Monoclinic PbGe2SiTe5 from first principles

This crystal was built from PbGe2SiSe5 (Cm; itself made from Ge2Sb2Te5 by substitution) by replacing Se by Te.

Method
Structure relaxed by PBE in the program VASP. Also run on that structure: the hybrid PBE0@PBE (GPAW) and GLLB-SC (GPAW). Relaxed separately: the machine-learned potential MACE-MPA-0.

Computing times, on virtual CPUs of a shared server
Method | k-points | One run
PBE (VASP) | 5×5×4 | not given
GLLB-SC (GPAW) | 5×5×4 | 4.2 min on 2 CPUs
PBE0@PBE (GPAW) | 3×3×2 | 2.8 min on 2 CPUs
MACE-MPA-0 | n/a | under 1 s on 1 CPU
One run is the wall time to compute the 9-atom cell from scratch, at fixed geometry with those k-points, plus any analysis of its bands, orbitals and charges, which differs between methods.

A machine-learned potential finds that this structure, once disturbed, distorts and gains at least 62 meV per atom. The PBE0@PBE k-mesh misses a band edge, which was reached by a step of 0.29 eV along the PBE bands. Spin-orbit coupling is left out of the properties listed below, though the crystal holds Pb and Te.

Properties
Band gap (eV): PBE gives 0.04, PBE0@PBE gives 0.84, GLLB-SC gives 0.26
Formation energy (eV/atom): PBE gives −0.007, MACE-MPA-0 gives −0.044
Volume per atom (Å³): PBE gives 32.98, MACE-MPA-0 gives 31.27

Stability
At 0 K, MACE-MPA-0 finds it unstable, with imaginary vibration at the zone centre (down to 193i cm⁻¹).

Structure
The crystal is monoclinic (Cm). Its primitive cell in extended XYZ format, in Å:
9
Lattice="6.9534 -3.0211 -0.2863 6.9534 3.0211 -0.2863 -7.2413 0 7.3624" pbc="T T T"
Si -1.879 0 3.239
Ge 6.926 0 -0.064
Ge 2.469 0 1.554
Te 0.71 0 3.731
Te -2.637 0 5.659
Te -7.002 0 7.323
Te 10.038 0 0.976
Te 5.548 0 2.363
Pb 8.259 0 3.965

Si has 5 Te at 2.54 to 3.11 Å; Ge has 5 Te at 2.74 to 3.28 Å.